Relaxed structures: MnPtNiGa

In MnPtNiGa, every Mn atom was replaced by Fe, Cu or Re. Each began in the structure of MnPtNiGa, and the atoms and the lattice relaxed within its symmetry.

RePtNiGa (F-43m), held on the lattice of MnPtNiGa, spin-polarized, relaxed in PBE (VASP):
{"group": "F-43m", "cell": {"a": 6.041}, "sites": [["Ga", "4a", 0, 0, 0], ["Ni", "4c", 0.25, 0.25, 0.25], ["Pt", "4d", 0.25, 0.25, 0.75], ["Re", "4b", 0, 0, 0.5]]}
